La4Zn8InGa3 (Fmm2)

La4Zn8InGa3 was derived from LaZn2In (Cmcm; itself a constructed crystal) by relaxing it anew from a structure of space group Pmma, then replacing 75% of the In by Ga in an ordered pattern.

Method
VASP relaxed the cell in r2SCAN, with PBE PAW potentials (Zn, Ga_d, In_d, La), a 450 eV cutoff, Gaussian smearing of 0.1 eV. A copy was also relaxed with PBEsol (VASP) and the machine-learned potential SevenNet-0.

Computing times, on virtual CPUs of a shared Intel Xeon server
Method | k-points | One run
r2SCAN (VASP) | 5×5×5 | 33 min on 16 CPUs
PBEsol (VASP) | 5×5×5 | 3.3 min on 12 CPUs
SevenNet-0 | n/a | under 1 s on 1 CPU
One run is the wall time to compute the 16-atom cell from scratch, at fixed geometry with those k-points, plus any analysis of its bands, orbitals and charges, which differs between methods.

The density of states is a broadened average over interpolated bands, and can be 20% or more from the value at the Fermi level itself.

Structure
The crystal is orthorhombic (Fmm2). Its primitive cell in POSCAR format:
La4Zn8InGa3
1.0
-5.3699 4.1626 0
5.3699 4.1626 0
0 -4.1626 -7.4766
Zn Ga In La
8 3 1 4
Direct
0.0009 0.5016 0.0025
0.5001 0.0015 0.0016
0.2516 0.2509 0.0025
0.7515 0.7501 0.0016
0.1785 0.9285 0.1069
0.6785 0.4285 0.1069
0.8219 0.0719 0.8988
0.3269 0.5769 0.8988
0.5393 0.2808 0.3201
0.0308 0.7893 0.3201
0.4671 0.7171 0.6841
0.9567 0.2067 0.6633
0.4632 0.2132 0.6764
0.9632 0.7132 0.6764
0.5256 0.7756 0.3198
0.0442 0.2942 0.3198

Properties
Formation energy (eV/atom): r2SCAN gives −0.458, PBEsol gives −0.403, SevenNet-0 gives −0.428
Volume per atom (Å³): r2SCAN gives 20.89, PBEsol gives 20.23, SevenNet-0 gives 21.10
Density of states within 0.4 eV of E_F (states/eV per atom): r2SCAN gives 0.39, PBEsol gives 0.45

It has no band gap in r2SCAN, and the states at the Fermi level are mainly La d and Zn p.

Stability
At 0 K, SevenNet-0 finds almost no stiffness against one strain. Its r2SCAN energy of mixing from LaZn2In and LaZn2Ga in the Pmma structure is +8 meV/atom.